Relaxed structures: Ir2Pd2CoNi3Si4

The Co and Ni atoms of Ir2Pd2CoNi3Si4 were arranged in different patterns on the sites that they share. All patterns used one cell of 24 atoms with 8 of these sites, and the atoms and the lattice relaxed.

Ir2Pd2CoNi3Si4 (Amm2), relaxed in PBEsol:
{"group": "Amm2", "cell": {"a": 3.495, "b": 6.971, "c": 12.042}, "sites": [["Co", "2a", 0, 0, 0.7519], ["Ir", "4d", 0, 0.2439, 0.4298], ["Ni", "2a", 0, 0, 0.2485], ["Ni", "4e", 0.5, 0.2476, 0.25], ["Pd", "2b", 0.5, 0, 0.0672], ["Pd", "2b", 0.5, 0, 0.57], ["Si", "2b", 0.5, 0, 0.3742], ["Si", "2b", 0.5, 0, 0.8721], ["Si", "4d", 0, 0.2472, 0.6266]]}

Ir2Pd2CoNi3Si4 (Pmm2), relaxed in PBEsol:
{"group": "Pmm2", "cell": {"a": 3.489, "b": 6.981, "c": 6.022}, "sites": [["Co", "1b", 0, 0.5, 0.9975], ["Ir", "2g", 0, 0.247, 0.6404], ["Ni", "1a", 0, 0, 0.0021], ["Ni", "2h", 0.5, 0.2482, 0.9997], ["Pd", "1c", 0.5, 0, 0.3611], ["Pd", "1d", 0.5, 0.5, 0.3649], ["Si", "1c", 0.5, 0, 0.7509], ["Si", "1d", 0.5, 0.5, 0.7565], ["Si", "2g", 0, 0.253, 0.2468]]}
